Hf2Mo2C3 (I4/mmm)

The starting structure is that of Nb4N3 (I4/mmm), with N replaced by C and Nb replaced by equal parts of Hf and Mo in one ordered arrangement.

Method
The geometry is from r2SCAN (our DFT code, 500 eV cutoff) under symmetry constraints. Values from PBEsol (our DFT code) follow a separate relaxation.

Computing times, on virtual CPUs of a shared Intel Xeon server
Method | k-points | One run
r2SCAN (our DFT code) | 11×11×11 | 1.9 min on 1 CPU
PBEsol (our DFT code) | 11×11×11 | 86 s on 1 CPU
r2SCAN+SOC (our DFT code) | 11×11×11 | 2.5 min on 2 CPUs
HSE06 (our DFT code) | 9×9×9 | 91 s on 8 CPUs
RPA@r2SCAN (VASP) | n/a | not given
PBEsol+DMFT (w2dynamics) | 12×12×12 | not given
One run is the wall time to compute the 7-atom cell from scratch, at fixed geometry with those k-points, plus any analysis of its bands, orbitals and charges, which differs between methods. The RPA's time for a cell covers about twenty starts of its program, on the primitive cell and several k-meshes, which count as one run. DMFT's k-points and times are for primitive cells, which can have fewer atoms, and one run covers its bands and all the iterations of its loop.

The formation energy's elemental references include diamond-cubic C. The resistivity is only the part that phonons cause in a perfect, ordered crystal, by the Boltzmann equation with harmonic phonons and no thermal expansion. In tests, half of 74 compounds measured 1.1 to 2 times r2SCAN's value, or 1.2 to 2.1 times PBEsol's, in part from their defects. A quarter measured more, carbides often several times as much, and a few about a third less than was computed. Spin-orbit coupling is left out, and can matter with Hf: in tests with Ta, W, Re, Ir and Pt, leaving it out put the resistivity 4 to 36% low. The mean over directions is the inverse of the mean conductivity, and is near a polycrystal's value.

Structure
data_Hf2Mo2C3
_symmetry_space_group_name_H-M 'I4/mmm'
_symmetry_Int_Tables_number 139
_cell_length_a 4.529
_cell_length_b 4.529
_cell_length_c 8.585
_cell_angle_alpha 90
_cell_angle_beta 90
_cell_angle_gamma 90
loop_
_atom_site_label
_atom_site_fract_x
_atom_site_fract_y
_atom_site_fract_z
C1 0 0.5 0.25
C2 0 0 0
Mo1 0 0.5 0
Hf1 0 0 0.2511

Stability
At 0 K, r2SCAN finds no imaginary vibration in a supercell of 448 atoms. The RPA's numerical error is about 5 meV per atom in a crystal with a clear gap and 15 in one without, or at times three times that, so it doesn't resolve smaller differences. In RPA@r2SCAN (VASP), at the r2SCAN geometry, this crystal's formation energy from the elements is −0.507 eV/atom.

Properties
Property | Method and value
Formation energy (eV/atom) | r2SCAN gives −0.563, PBEsol gives −0.514
Volume per atom (Å³) | r2SCAN gives 12.58, PBEsol gives 12.32
Resistivity from phonons at 300 K (mean over directions), in μΩ cm | r2SCAN gives 37.9, PBEsol gives 31.3
Bulk modulus (GPa) | PBEsol gives 260

It has no band gap in r2SCAN, and the states at the Fermi level are mainly Mo d. It has none in HSE06 either. Dynamical mean-field theory (PBEsol+DMFT in w2dynamics; U = 3.2 eV and J = 0.53 eV on Mo d) describes the paramagnet at 600 K. Such results depend on U and J. The paramagnet is a Fermi liquid. It has a mass enhancement of 1.1 and no large unscreened d moment.